Computed properties of CrRh4NiZn2 (P4/mmm)

This crystal was derived from CrRh4NiGa2 (P4/mmm) by replacing Ga by Zn.

PBEsol: plane-wave DFT (Quantum ESPRESSO), gave the structure
TASK: meta-GGA DFT (VASP), at the PBEsol geometry
r2SCAN: meta-GGA DFT (VASP), relaxed for itself

Computing times, on virtual CPUs of a shared Intel Xeon server
Method | k-points | One run
PBEsol (Quantum ESPRESSO) | 9×9×6 | 2.4 min on 8 CPUs
TASK (VASP) | 9×9×6 | not given
r2SCAN (VASP) | 9×9×6 | not given
PBEsol+DMFT (w2dynamics) | 10×10×6 | not given
One run is the wall time to compute the 8-atom cell from scratch, at fixed geometry with those k-points, plus any analysis of its bands, orbitals and charges, which differs between methods. DMFT's k-points and times are for primitive cells, which can have fewer atoms, and one run covers its bands and all the iterations of its loop.

The properties listed below are for a state with no moment on Cr or Ni. TASK is a meta-GGA for band gaps, whose exchange depends strongly on the kinetic energy density, with LDA correlation. The density of states is a broadened average over interpolated bands, and can be 20% or more from the value at the Fermi level itself.

The crystal is tetragonal (P4/mmm). Its primitive cell in JSON:
{"lattice_angstrom": [[3.8358, 0.0, 0.0], [0.0, 3.8358, 0.0], [0.0, 0.0, 6.9257]], "species": ["Cr", "Ni", "Zn", "Zn", "Rh", "Rh", "Rh", "Rh"], "fractional": [[0.0, 0.0, 0.0], [0.5, 0.5, 0.5], [0.0, 0.0, 0.5], [0.5, 0.5, 0.0], [0.0, 0.5, 0.2458], [0.0, 0.5, 0.7542], [0.5, 0.0, 0.2458], [0.5, 0.0, 0.7542]]}

Property | Method and value
Formation energy (eV/atom) | PBEsol gives −0.134, r2SCAN gives −0.115
Volume per atom (Å³) | PBEsol gives 12.74, r2SCAN gives 12.94
Density of states at E_F (states/eV per atom) | PBEsol gives 1.25, TASK gives 0.97, r2SCAN gives 1.02

It has no band gap in PBEsol, and the states at the Fermi level are mainly Rh d and Cr d. The machine-learned potential PET-OMat-S has no result, as it relaxes the parent to another structure. Dynamical mean-field theory (PBEsol+DMFT in w2dynamics; U = 4.5 eV and J = 0.7 eV on Cr d; U = 8.5 eV and J = 0.93 eV on Ni d; U = 4.5 eV and J = 0.67 eV on Rh d) describes the paramagnet at 600 K. Such results depend on U and J. The paramagnet is a bad metal, in which d electrons of Cr scatter too strongly to form quasiparticles, so it has no mass enhancement. It has unscreened d moments of up to 2.0 μB.